Relaxed structures: CsRbLi4BiSb

Hydrostatic pressure was applied to CsRbLi4BiSb. The atoms and the lattice relaxed at each pressure.

CsRbLi4BiSb (Pmm2), relaxed in PBEsol+D3(BJ) (GPAW):
{"group": "Pmm2", "cell": {"a": 4.741, "b": 7.218, "c": 6.664}, "sites": [["Bi", "1b", 0, 0.5, 0.7703], ["Cs", "1a", 0, 0, 0.9993], ["Li", "2g", 0, 0.1909, 0.5094], ["Li", "2h", 0.5, 0.3039, 0.6964], ["Rb", "1d", 0.5, 0.5, 0.2162], ["Sb", "1c", 0.5, 0, 0.4486]]}

CsRbLi4BiSb (Pmm2), relaxed in vdW-DF2 (VASP):
{"group": "Pmm2", "cell": {"a": 4.913, "b": 7.622, "c": 7.123}, "sites": [["Bi", "1b", 0, 0.5, 0.7565], ["Cs", "1a", 0, 0, 0.0093], ["Li", "2g", 0, 0.1848, 0.5229], ["Li", "2h", 0.5, 0.3101, 0.6831], ["Rb", "1d", 0.5, 0.5, 0.2044], ["Sb", "1c", 0.5, 0, 0.4639]]}

CsRbLi4BiSb (Pmm2), relaxed in MS2 (VASP):
{"group": "Pmm2", "cell": {"a": 4.829, "b": 7.508, "c": 6.946}, "sites": [["Bi", "1b", 0, 0.5, 0.7566], ["Cs", "1a", 0, 0, 0.0036], ["Li", "2g", 0, 0.1844, 0.5197], ["Li", "2h", 0.5, 0.3091, 0.6855], ["Rb", "1d", 0.5, 0.5, 0.2112], ["Sb", "1c", 0.5, 0, 0.4641]]}

CsRbLi4BiSb (Pmm2), relaxed in PBEsol+D3 (SIESTA):
{"group": "Pmm2", "cell": {"a": 4.806, "b": 7.288, "c": 6.831}, "sites": [["Bi", "1b", 0, 0.5, 0.7708], ["Cs", "1a", 0, 0, 0.0009], ["Li", "2g", 0, 0.1909, 0.5115], ["Li", "2h", 0.5, 0.3039, 0.6943], ["Rb", "1d", 0.5, 0.5, 0.2147], ["Sb", "1c", 0.5, 0, 0.4481]]}

CsRbLi4BiSb (Pmm2), at 2 GPa, relaxed in HSE06 (our DFT code):
{"group": "Pmm2", "cell": {"a": 4.718, "b": 7.265, "c": 6.655}, "sites": [["Bi", "1b", 0, 0.5, 0.7631], ["Cs", "1a", 0, 0, 0.9986], ["Li", "2g", 0, 0.1886, 0.5126], ["Li", "2h", 0.5, 0.3066, 0.6935], ["Rb", "1d", 0.5, 0.5, 0.2168], ["Sb", "1c", 0.5, 0, 0.4554]]}

CsRbLi4BiSb (Pmm2), at 2 GPa, relaxed in PBEsol (our DFT code):
{"group": "Pmm2", "cell": {"a": 4.699, "b": 7.182, "c": 6.562}, "sites": [["Bi", "1b", 0, 0.5, 0.7687], ["Cs", "1a", 0, 0, 0.9969], ["Li", "2g", 0, 0.1907, 0.5079], ["Li", "2h", 0.5, 0.304, 0.6979], ["Rb", "1d", 0.5, 0.5, 0.2189], ["Sb", "1c", 0.5, 0, 0.45]]}

CsRbLi4BiSb (Pmm2), at 2 GPa, relaxed in r2SCAN (our DFT code):
{"group": "Pmm2", "cell": {"a": 4.734, "b": 7.282, "c": 6.662}, "sites": [["Bi", "1b", 0, 0.5, 0.7633], ["Cs", "1a", 0, 0, 0.9986], ["Li", "2g", 0, 0.1891, 0.5117], ["Li", "2h", 0.5, 0.3063, 0.6943], ["Rb", "1d", 0.5, 0.5, 0.2165], ["Sb", "1c", 0.5, 0, 0.4555]]}

CsRbLi4BiSb (Pmm2), at 2 GPa, relaxed in PBEsol+D3(BJ) (GPAW):
{"group": "Pmm2", "cell": {"a": 4.643, "b": 7.047, "c": 6.374}, "sites": [["Bi", "1b", 0, 0.5, 0.775], ["Cs", "1a", 0, 0, 0.9924], ["Li", "2g", 0, 0.1943, 0.5006], ["Li", "2h", 0.5, 0.3004, 0.7051], ["Rb", "1d", 0.5, 0.5, 0.2238], ["Sb", "1c", 0.5, 0, 0.4433]]}

CsRbLi4BiSb (Pmm2), at 2 GPa, relaxed in vdW-DF2 (VASP):
{"group": "Pmm2", "cell": {"a": 4.786, "b": 7.354, "c": 6.804}, "sites": [["Bi", "1b", 0, 0.5, 0.7642], ["Cs", "1a", 0, 0, 0.0027], ["Li", "2g", 0, 0.1886, 0.5148], ["Li", "2h", 0.5, 0.307, 0.6908], ["Rb", "1d", 0.5, 0.5, 0.2124], ["Sb", "1c", 0.5, 0, 0.4555]]}

CsRbLi4BiSb (Pmm2), at 2 GPa, relaxed in MS2 (VASP):
{"group": "Pmm2", "cell": {"a": 4.715, "b": 7.247, "c": 6.652}, "sites": [["Bi", "1b", 0, 0.5, 0.7655], ["Cs", "1a", 0, 0, 0.998], ["Li", "2g", 0, 0.1887, 0.5114], ["Li", "2h", 0.5, 0.3055, 0.6938], ["Rb", "1d", 0.5, 0.5, 0.2173], ["Sb", "1c", 0.5, 0, 0.4548]]}

CsRbLi4BiSb (Pmm2), at 4 GPa, relaxed in HSE06 (our DFT code):
{"group": "Pmm2", "cell": {"a": 4.635, "b": 7.105, "c": 6.434}, "sites": [["Bi", "1b", 0, 0.5, 0.7675], ["Cs", "1a", 0, 0, 0.9939], ["Li", "2g", 0, 0.1913, 0.506], ["Li", "2h", 0.5, 0.304, 0.7], ["Rb", "1d", 0.5, 0.5, 0.222], ["Sb", "1c", 0.5, 0, 0.4506]]}

CsRbLi4BiSb (Pmm2), at 4 GPa, relaxed in PBEsol (our DFT code):
{"group": "Pmm2", "cell": {"a": 4.618, "b": 7.036, "c": 6.333}, "sites": [["Bi", "1b", 0, 0.5, 0.7725], ["Cs", "1a", 0, 0, 0.9915], ["Li", "2g", 0, 0.1935, 0.5008], ["Li", "2h", 0.5, 0.3011, 0.705], ["Rb", "1d", 0.5, 0.5, 0.2247], ["Sb", "1c", 0.5, 0, 0.4457]]}

CsRbLi4BiSb (Pmm2), at 4 GPa, relaxed in r2SCAN (our DFT code):
{"group": "Pmm2", "cell": {"a": 4.65, "b": 7.124, "c": 6.444}, "sites": [["Bi", "1b", 0, 0.5, 0.7675], ["Cs", "1a", 0, 0, 0.994], ["Li", "2g", 0, 0.1918, 0.5052], ["Li", "2h", 0.5, 0.3038, 0.7007], ["Rb", "1d", 0.5, 0.5, 0.2217], ["Sb", "1c", 0.5, 0, 0.4509]]}

CsRbLi4BiSb (Pmm2), at 4 GPa, relaxed in PBEsol+D3(BJ) (GPAW):
{"group": "Pmm2", "cell": {"a": 4.573, "b": 6.935, "c": 6.148}, "sites": [["Bi", "1b", 0, 0.5, 0.7779], ["Cs", "1a", 0, 0, 0.9861], ["Li", "2g", 0, 0.1972, 0.4923], ["Li", "2h", 0.5, 0.2974, 0.7134], ["Rb", "1d", 0.5, 0.5, 0.2307], ["Sb", "1c", 0.5, 0, 0.4398]]}

CsRbLi4BiSb (Pmm2), at 4 GPa, relaxed in vdW-DF2 (VASP):
{"group": "Pmm2", "cell": {"a": 4.695, "b": 7.192, "c": 6.575}, "sites": [["Bi", "1b", 0, 0.5, 0.7678], ["Cs", "1a", 0, 0, 0.998], ["Li", "2g", 0, 0.191, 0.5088], ["Li", "2h", 0.5, 0.3047, 0.6966], ["Rb", "1d", 0.5, 0.5, 0.2178], ["Sb", "1c", 0.5, 0, 0.4515]]}

CsRbLi4BiSb (Pmm2), at 4 GPa, relaxed in MS2 (VASP):
{"group": "Pmm2", "cell": {"a": 4.633, "b": 7.089, "c": 6.431}, "sites": [["Bi", "1b", 0, 0.5, 0.77], ["Cs", "1a", 0, 0, 0.9935], ["Li", "2g", 0, 0.1917, 0.5047], ["Li", "2h", 0.5, 0.3028, 0.7005], ["Rb", "1d", 0.5, 0.5, 0.2224], ["Sb", "1c", 0.5, 0, 0.4498]]}

CsRbLi4BiSb (Pmm2), at 8 GPa, relaxed in HSE06 (our DFT code):
{"group": "Pmm2", "cell": {"a": 4.517, "b": 6.898, "c": 6.107}, "sites": [["Bi", "1b", 0, 0.5, 0.7725], ["Cs", "1a", 0, 0, 0.9859], ["Li", "2g", 0, 0.1957, 0.4943], ["Li", "2h", 0.5, 0.2995, 0.7117], ["Rb", "1d", 0.5, 0.5, 0.2308], ["Sb", "1c", 0.5, 0, 0.4448]]}

CsRbLi4BiSb (Pmm2), at 8 GPa, relaxed in PBEsol (our DFT code):
{"group": "Pmm2", "cell": {"a": 4.506, "b": 6.847, "c": 5.987}, "sites": [["Bi", "1b", 0, 0.5, 0.7773], ["Cs", "1a", 0, 0, 0.9819], ["Li", "2g", 0, 0.1983, 0.4871], ["Li", "2h", 0.5, 0.2959, 0.7187], ["Rb", "1d", 0.5, 0.5, 0.2355], ["Sb", "1c", 0.5, 0, 0.4397]]}

CsRbLi4BiSb (Pmm2), at 8 GPa, relaxed in r2SCAN (our DFT code):
{"group": "Pmm2", "cell": {"a": 4.532, "b": 6.918, "c": 6.117}, "sites": [["Bi", "1b", 0, 0.5, 0.7723], ["Cs", "1a", 0, 0, 0.986], ["Li", "2g", 0, 0.1961, 0.4936], ["Li", "2h", 0.5, 0.2993, 0.7123], ["Rb", "1d", 0.5, 0.5, 0.2306], ["Sb", "1c", 0.5, 0, 0.4453]]}

CsRbLi4BiSb (Pmm2), at 8 GPa, relaxed in PBEsol+D3(BJ) (GPAW):
{"group": "Pmm2", "cell": {"a": 4.486, "b": 6.788, "c": 5.771}, "sites": [["Bi", "1b", 0, 0.5, 0.7833], ["Cs", "1a", 0, 0, 0.9722], ["Li", "2g", 0, 0.2031, 0.4734], ["Li", "2h", 0.5, 0.2905, 0.7325], ["Rb", "1d", 0.5, 0.5, 0.246], ["Sb", "1c", 0.5, 0, 0.4326]]}

CsRbLi4BiSb (Pmm2), at 8 GPa, relaxed in vdW-DF2 (VASP):
{"group": "Pmm2", "cell": {"a": 4.567, "b": 6.977, "c": 6.247}, "sites": [["Bi", "1b", 0, 0.5, 0.7721], ["Cs", "1a", 0, 0, 0.9906], ["Li", "2g", 0, 0.1949, 0.4987], ["Li", "2h", 0.5, 0.3008, 0.7066], ["Rb", "1d", 0.5, 0.5, 0.2262], ["Sb", "1c", 0.5, 0, 0.4464]]}

CsRbLi4BiSb (Pmm2), at 8 GPa, relaxed in MS2 (VASP):
{"group": "Pmm2", "cell": {"a": 4.519, "b": 6.885, "c": 6.096}, "sites": [["Bi", "1b", 0, 0.5, 0.7751], ["Cs", "1a", 0, 0, 0.9854], ["Li", "2g", 0, 0.1964, 0.4924], ["Li", "2h", 0.5, 0.298, 0.7128], ["Rb", "1d", 0.5, 0.5, 0.2315], ["Sb", "1c", 0.5, 0, 0.4436]]}

CsRbLi4BiSb (Pmm2), at 8 GPa, relaxed in PBEsol+D3 (SIESTA):
{"group": "Pmm2", "cell": {"a": 4.517, "b": 6.813, "c": 5.848}, "sites": [["Bi", "1b", 0, 0.5, 0.786], ["Cs", "1a", 0, 0, 0.9728], ["Li", "2g", 0, 0.203, 0.4765], ["Li", "2h", 0.5, 0.291, 0.7295], ["Rb", "1d", 0.5, 0.5, 0.2449], ["Sb", "1c", 0.5, 0, 0.4305]]}
